Ba2CaSnSe4 (P2/m)

The starting structure is a calculated one from the Alexandria database (agm004819905).

Method
The geometry is from r2SCAN (our DFT code, 500 eV cutoff) under symmetry constraints. Single-point runs followed with the hybrid HSE06 (our DFT code). Values from PBEsol (our DFT code) and the machine-learned potential PET-MAD-S 1.6 follow a separate relaxation.

Computing times, on virtual CPUs of a shared Intel Xeon server
Method | k-points | One run
r2SCAN (our DFT code) | 4×6×4 | 2.6 min on 2 CPUs
PBEsol (our DFT code) | 4×6×4 | 1.9 min on 2 CPUs
TPSS (VASP) | 4×6×4 | not given
HSE06 (our DFT code) | 2×3×2 | 2.4 min on 1 CPU
DD-r2SCANH (VASP) | 2×3×2 | not given
PET-MAD-S 1.6 | n/a | under 1 s on 1 CPU
One run is the wall time to compute the 8-atom cell from scratch, at fixed geometry with those k-points, plus any analysis of its bands, orbitals and charges, which differs between methods. One run of DD-r2SCANH (VASP) leaves out the run for its permittivity.

Properties
Property | Method and value
Band gap (eV) | r2SCAN gives 1.84, HSE06 gives 2.22, PBEsol gives 1.35
Formation energy (eV/atom) | r2SCAN gives −1.829, PBEsol gives −1.617, PET-MAD-S 1.6 gives −1.848
Volume per atom (Å³) | r2SCAN gives 31.67, PBEsol gives 30.43, PET-MAD-S 1.6 gives 31.41
Mean static permittivity | PBEsol gives 23.3
Bulk modulus (GPa) | PET-MAD-S 1.6 gives 44
Mean electronic permittivity | r2SCAN gives 6.57, PBEsol gives 7.55

In r2SCAN the gap is indirect; the valence edge is mainly Se p and Sn s; the conduction edge is mainly Ba d and Ca d.

Stability
At 0 K, r2SCAN finds a vibration that is very soft or unstable, though PBEsol finds no imaginary vibration at the zone centre.

Structure
data_Ba2CaSnSe4
_symmetry_space_group_name_H-M 'P2/m'
_symmetry_Int_Tables_number 10
_cell_length_a 7.722
_cell_length_b 4.471
_cell_length_c 7.78
_cell_angle_alpha 90
_cell_angle_beta 109.39
_cell_angle_gamma 90
loop_
_atom_site_label
_atom_site_fract_x
_atom_site_fract_y
_atom_site_fract_z
Ca1 0.5 0.5 0
Se1 0.7256 0 0.2384
Se2 0.2723 0.5 0.2532
Sn1 0.5 0 0.5
Ba1 0 0 0
Ba2 0 0.5 0.5

Ba has 6 Se at 3.25 to 3.28 Å; Ca has 6 Se at 3.04 to 3.05 Å; Sn has 6 Se at 3.09 Å.